Relaxed structures: MgTe

In MgTe, a fraction x of the Te atoms was replaced by O. Every composition used one cell of 16 atoms with 8 of these sites, and the atoms and the lattice relaxed.

Mg8Te7O (P3m1), relaxed in PBEsol (VASP):
{"group": "P3m1", "cell": {"a": 8.819, "c": 6.969}, "sites": [["Mg", "1a", 0, 0, 0.4645], ["Mg", "1c", "2/3", "1/3", 0.0903], ["Mg", "3d", 0.1687, 0.3375, 0.9867], ["Mg", "3d", 0.5363, 0.0727, 0.475], ["O", "1c", "2/3", "1/3", 0.3817], ["Te", "1a", 0, 0, 0.863], ["Te", "3d", 0.1757, 0.3514, 0.383], ["Te", "3d", 0.513, 0.0261, 0.8755]]}

Mg4TeO3 (P63mc), relaxed in r2SCAN (VASP):
{"group": "P6_3mc", "cell": {"a": 7.253, "c": 5.61}, "sites": [["Mg", "2b", "1/3", "2/3", 0.8865], ["Mg", "6c", 0.1364, 0.2729, 0.5286], ["O", "6c", 0.1506, 0.3012, 0.8795], ["Te", "2b", "1/3", "2/3", 0.3691]]}

Mg4TeO3 (P63mc), relaxed in PBEsol (VASP):
{"group": "P6_3mc", "cell": {"a": 7.23, "c": 5.633}, "sites": [["Mg", "2b", "1/3", "2/3", 0.8845], ["Mg", "6c", 0.1368, 0.2737, 0.5299], ["O", "6c", 0.1518, 0.3037, 0.8801], ["Te", "2b", "1/3", "2/3", 0.3652]]}
